Zr4ZnSi (I422)

Zr4ZnSi was modelled from Hf4ZnSi (I422; itself made from Hf2Ga by substitution) by replacing Hf by Zr.

The geometry is from PBE (VASP, 450 eV cutoff) under symmetry constraints. Values from the machine-learned potential SevenNet-0 follow a separate relaxation.

Computing times, on virtual CPUs of a shared server
Method | k-points | One run
PBE (VASP) | 10×10×10 | 3.4 min on 1 CPU
SevenNet-0 | n/a | under 1 s on 1 CPU
One run is the wall time to compute the 6-atom cell from scratch, at fixed geometry with those k-points, plus any analysis of its bands, orbitals and charges, which differs between methods.

The density of states is a broadened average over interpolated bands, and can be 20% or more from the value at the Fermi level itself.

data_Zr4ZnSi
_symmetry_space_group_name_H-M 'I422'
_symmetry_Int_Tables_number 97
_cell_length_a 6.643
_cell_length_b 6.643
_cell_length_c 5.401
_cell_angle_alpha 90
_cell_angle_beta 90
_cell_angle_gamma 90
loop_
_atom_site_label
_atom_site_fract_x
_atom_site_fract_y
_atom_site_fract_z
Si1 0 0 0.5
Zn1 0 0 0
Zr1 0.1551 0.3449 0.25

At 0 K, SevenNet-0 finds no imaginary vibration in a supercell of 48 atoms.

Property | Method and value
Formation energy (eV/atom) | PBE gives −0.461, SevenNet-0 gives −0.452
Volume per atom (Å³) | PBE gives 19.86, SevenNet-0 gives 19.80
Bulk modulus (GPa) | SevenNet-0 gives 111
Density of states within 0.4 eV of E_F (states/eV per atom) | PBE gives 1.04

It has no band gap in PBE, and the states at the Fermi level are mainly Zr d.